Relaxed structures: PtSe2

One point defect at a time was put into PtSe2: Pt vacancy; Se-on-Pt antisite. The perfect cell has 27 atoms. Its lattice was held, and the atoms relaxed.

A neutral Pt vacancy in PtSe2 (P-3m1), 27-atom cell, relaxed in r2SCAN+D3(BJ) (VASP) (doubtful: the cell, or its vacuum, may be too small for this result):
{"group": "C2/m", "cell": {"a": 12.249, "b": 11.199, "c": 8.298, "beta": 96.96}, "sites": [["Pt", "4g", 0, 0.1661, 0], ["Pt", "4i", 0.1692, 0, 0.3347], ["Pt", "8j", 0.1785, 0.3311, 0.3236], ["Se", "4i", 0.0445, 0.5, 0.2609], ["Se", "4i", 0.1389, 0, 0.0275], ["Se", "4i", 0.1859, 0, 0.6398], ["Se", "8j", 0.034, 0.1698, 0.303], ["Se", "8j", 0.165, 0.3153, 0.0212], ["Se", "8j", 0.1875, 0.3392, 0.6247]]}

A neutral Pt vacancy in PtSe2 (P-3m1), 27-atom cell, relaxed in rev-vdW-DF2 (VASP) (doubtful: the cell, or its vacuum, may be too small for this result):
{"group": "C2/m", "cell": {"a": 11.92, "b": 11.353, "c": 8.231, "beta": 93.86}, "sites": [["Pt", "4g", 0, 0.1659, 0], ["Pt", "4i", 0.1683, 0, 0.3355], ["Pt", "8j", 0.1743, 0.3313, 0.3279], ["Se", "4i", 0.0364, 0.5, 0.2727], ["Se", "4i", 0.1422, 0, 0.0259], ["Se", "4i", 0.1862, 0, 0.6446], ["Se", "8j", 0.0276, 0.168, 0.3089], ["Se", "8j", 0.1629, 0.3166, 0.0222], ["Se", "8j", 0.1859, 0.3376, 0.6329]]}

A neutral Se-on-Pt antisite in PtSe2 (P-3m1), 27-atom cell, relaxed in r2SCAN+D3(BJ) (VASP):
{"group": "R-3m", "cell": {"a": 11.199, "c": 15.605}, "sites": [["Pt", "6c", 0, 0, 0.3326], ["Pt", "18f", 0, 0.3341, 0], ["Se", "3a", 0, 0, 0], ["Se", "18h", 0.1012, 0.5506, 0.5784], ["Se", "18h", 0.1105, 0.5552, 0.9165], ["Se", "18h", 0.1108, 0.2215, 0.584]]}

A neutral Se-on-Pt antisite in PtSe2 (P-3m1), 27-atom cell, relaxed in rev-vdW-DF2 (VASP):
{"group": "R-3m", "cell": {"a": 11.353, "c": 14.934}, "sites": [["Pt", "6c", 0, 0, 0.3331], ["Pt", "18f", 0, 0.3348, 0], ["Se", "3a", 0, 0, 0], ["Se", "18h", 0.0995, 0.5497, 0.5747], ["Se", "18h", 0.1105, 0.2211, 0.5794], ["Se", "18h", 0.1109, 0.5554, 0.9129]]}
